Relaxed structures: Ti5Sn3

Biaxial strain was applied to Ti5Sn3 in the (0001) plane. Positive strain is tensile. The atoms and the rest of the lattice relaxed, so that the only stress is the imposed one.

Ti5Sn3 (P63/mcm), relaxed in PBE (VASP):
{"group": "P6_3/mcm", "cell": {"a": 8.077, "c": 5.445}, "sites": [["Sn", "6g", 0, 0.3916, 0.75], ["Ti", "4d", "1/3", "2/3", 0], ["Ti", "6g", 0, 0.2428, 0.25]]}

Ti5Sn3 (P63/mcm), -2.4% biaxial strain in the (0001) plane, relaxed in PBE (VASP):
{"group": "P6_3/mcm", "cell": {"a": 7.884, "c": 5.507}, "sites": [["Sn", "6g", 0, 0.3931, 0.75], ["Ti", "4d", "1/3", "2/3", 0], ["Ti", "6g", 0, 0.2423, 0.25]]}

Ti5Sn3 (P63/mcm), -1.2% biaxial strain in the (0001) plane, relaxed in PBE (VASP):
{"group": "P6_3/mcm", "cell": {"a": 7.981, "c": 5.475}, "sites": [["Sn", "6g", 0, 0.3923, 0.75], ["Ti", "4d", "1/3", "2/3", 0], ["Ti", "6g", 0, 0.2427, 0.25]]}

Ti5Sn3 (P63/mcm), +1.2% biaxial strain in the (0001) plane, relaxed in PBE (VASP):
{"group": "P6_3/mcm", "cell": {"a": 8.174, "c": 5.418}, "sites": [["Sn", "6g", 0, 0.391, 0.75], ["Ti", "4d", "1/3", "2/3", 0], ["Ti", "6g", 0, 0.2425, 0.25]]}

Ti5Sn3 (P63/mcm), +2.4% biaxial strain in the (0001) plane, relaxed in PBE (VASP):
{"group": "P6_3/mcm", "cell": {"a": 8.271, "c": 5.391}, "sites": [["Sn", "6g", 0, 0.3904, 0.75], ["Ti", "4d", "1/3", "2/3", 0], ["Ti", "6g", 0, 0.242, 0.25]]}

Ti5Sn3 (P63/mcm), +2.4% biaxial strain in the (0001) plane, other dimensions held, relaxed in PBE (VASP):
{"group": "P6_3/mcm", "cell": {"a": 8.271, "c": 5.445}, "sites": [["Sn", "6g", 0, 0.3901, 0.75], ["Ti", "4d", "1/3", "2/3", 0], ["Ti", "6g", 0, 0.2443, 0.25]]}
